Crystal record: Gd3MoO6 (R-3)

Gd3MoO6 was modelled from Y3MoO6 (R-3) by replacing Y by Gd.

The geometry is from PBEsol (our DFT code, 420 eV cutoff) under symmetry constraints. Single-point runs followed with r2SCAN (VASP). Values from the machine-learned potential PET-OMat-S follow a separate relaxation.

Computing times, on virtual CPUs of a shared Intel Xeon server
Method | k-points | One run
PBEsol (our DFT code) | 5×5×5 | 69 s on 12 CPUs
r2SCAN (VASP) | 5×5×5 | not given
M06-SX (VASP) | 2×2×2 | not given
HSE06 (VASP) | 2×2×2 | not given
PET-OMat-S | n/a | under 1 s on 1 CPU
One run is the wall time to compute the 20-atom cell from scratch, at fixed geometry with those k-points, plus any analysis of its bands, orbitals and charges, which differs between methods.

PBEsol: Without U the 4f levels lie too near the Fermi level. r2SCAN: Without U the 4f levels lie too near the Fermi level. Bulk Gd3MoO6 was computed with parallel spins. At its relaxed geometry under PBEsol, one antiparallel start ends within 15 meV per magnetic atom, so the true order is left open. A review of the runs doubts the band gap and spin moment per atom from HSE06 (VASP) and M06-SX (VASP), as the run may have ended in a false, metastable or unconverged electronic or spin state.

data_Gd3MoO6
_symmetry_space_group_name_H-M 'R-3'
_symmetry_Int_Tables_number 148
_cell_length_a 9.637
_cell_length_b 9.637
_cell_length_c 10.598
_cell_angle_alpha 90
_cell_angle_beta 90
_cell_angle_gamma 120
loop_
_atom_site_label
_atom_site_fract_x
_atom_site_fract_y
_atom_site_fract_z
O1 0.0317 0.2095 0.4044
O2 0.1894 0.1603 0.1117
Gd1 0.0425 0.2662 0.1979
Mo1 0 0 0
Mo2 0 0 0.5

Gd has 6 O at 2.25 to 2.34 Å; Mo has 6 O at 2.07 to 2.14 Å.

Property | Method and value
Band gap (eV) | r2SCAN gives 1.23
Spin moment per atom (μB) | r2SCAN gives 2.40
Volume per atom (Å³) | PET-OMat-S gives 15.12
Bulk modulus (GPa) | PET-OMat-S gives 136

PBEsol+DMFT in the program w2dynamics has no result, as its moments came out too far above those with which the cell was relaxed.

At 0 K, PET-OMat-S finds no imaginary vibration at the zone centre.